Crystal record: Pr2Ni12P7 (P-6)

The starting structure is Materials Project mp-1191876.

VASP relaxed the atoms and the lattice in PBE, with PBE PAW potentials (P, Ni_pv, Pr_3), a 520 eV cutoff, Gaussian smearing of 0.1 eV and 4×7×4 k-points along the computed cell's own vectors. The spins are collinear and spin–orbit coupling is left out, so no moment has an orbital part. An atom's moment is the part within a sphere round it, so the atoms' moments needn't add up to the cell's.

Computing times, on virtual CPUs of a shared server
Method | k-points | Work | Runs | Total CPU time
PBE (VASP) | 4×7×4 | 1 cell of 21 atoms, relaxed | 4 | 6 h
A total includes any relaxation, mostly from another method's geometry, and further runs for band edges, spin states, other properties or references, whose cells and meshes can differ.

The 4f electrons of Pr are frozen in the core, as in Pr³⁺, so no computed moment includes theirs. By Hund's rules the free ion has 3.2 μB, from spin and orbit together, and a crystal's field can lower that. The PBE formation energy is against the pure elements, each relaxed by the same method, and has no fitted corrections. In a test on known compounds, such values lay typically 0.05 eV per atom from measured enthalpies, and over 0.18 in one case of ten. It doesn't show whether the crystal is stable against other compounds.

The crystal is hexagonal (P-6). Its 21-atom cell in POSCAR format:
Pr2Ni12P7
1.0
9.095 0 -0.0077
0 3.7571 0
-4.5408 0 7.8804
P Ni Pr
7 12 2
Direct
0.4022 0 0.2962
0.894 0 0.5978
0.7038 0 0.106
0.1017 0.5 0.3981
0.2964 0.5 0.8983
0.6019 0.5 0.7036
0 0 0
0.4319 0 0.0594
0.6276 0 0.5681
0.9406 0 0.3724
0.1482 0 0.272
0.1238 0 0.8518
0.728 0 0.8762
0.3787 0.5 0.4265
0.0478 0.5 0.6213
0.5735 0.5 0.9522
0.2091 0.5 0.0932
0.8841 0.5 0.7909
0.9068 0.5 0.1159
0.3333 0 0.6667
0.6667 0.5 0.3333

Spin moments in μB, without the 4f electrons of Pr, in the same order of atoms:
PBE: 0.00 0.00 0.00 0.00 0.00 0.00 0.00 0.00 0.00 0.00 0.00 0.00 0.00 0.00 0.00 0.00 0.00 0.00 0.00 0.00 0.00

Property | Method and value
Net spin moment of the 21-atom cell, without the 4f electrons of Pr | PBE gives 0.00 μB
Formation energy | PBE gives −0.741 eV/atom
Volume | PBE gives 12.82 Å³ per atom

In PBE the state given has no atom with a moment of 0.1 μB or more, and no gap or one of under 0.1 eV. Its spins started with sizes of 1.5 μB on Ni. The crystal was first relaxed from a start with parallel spins, and two other patterns of signs were then tried at that geometry. Both ended with much the same moments as the first. An order that wasn't tried may lie lower. The relaxation kept the symmetry of the atoms and their starting spins. Any distortions of under 0.02 Å were then averaged out. The crystal started in the space group Pm and ended in P-6.